Crystal record: WIrAl3 (I4mm)

This crystal was built from WRuAl3 (I4mm; itself made from Ru2Al3 by substitution) by replacing Ru by Ir.

How was it computed?
We optimised the atoms and lattice with plane-wave PBE in VASP, keeping the symmetry. For comparison we relaxed it with the machine-learned potential PET-OMat-S and r2SCAN (VASP).

Computing times, on virtual CPUs of a shared server
Method | k-points | One run
PBE (VASP) | 11×11×11 | 61 s on 1 CPU
r2SCAN (VASP) | 11×11×11 | 2.4 min on 1 CPU
PET-OMat-S | n/a | under 1 s on 1 CPU
One run is the wall time to compute the 5-atom cell from scratch, at fixed geometry with those k-points, plus any analysis of its bands, orbitals and charges, which differs between methods.

A machine-learned potential finds that this structure, once disturbed, distorts and gains at least 60 meV per atom. The density of states is a broadened average over interpolated bands, and can be 20% or more from the value at the Fermi level itself.

What does the calculation predict?
Formation energy (eV/atom): PBE gives −0.318, PET-OMat-S gives −0.327, r2SCAN gives −0.363
Volume per atom (Å³): PBE gives 14.71, PET-OMat-S gives 14.72, r2SCAN gives 14.35
Density of states at E_F (states/eV per atom): PBE gives 0.71, r2SCAN gives 0.64

It has no band gap in PBE.

What is known of its stability?
At 0 K, PET-OMat-S finds it unstable against strain.

Where are the atoms?
data_WIrAl3
_symmetry_space_group_name_H-M 'I4mm'
_symmetry_Int_Tables_number 107
_cell_length_a 3.154
_cell_length_b 3.154
_cell_length_c 14.78
_cell_angle_alpha 90
_cell_angle_beta 90
_cell_angle_gamma 90
loop_
_atom_site_label
_atom_site_fract_x
_atom_site_fract_y
_atom_site_fract_z
Al1 0 0 0.9988
Al2 0 0 0.2
Al3 0 0 0.8043
Ir1 0 0 0.3937
W1 0 0 0.6033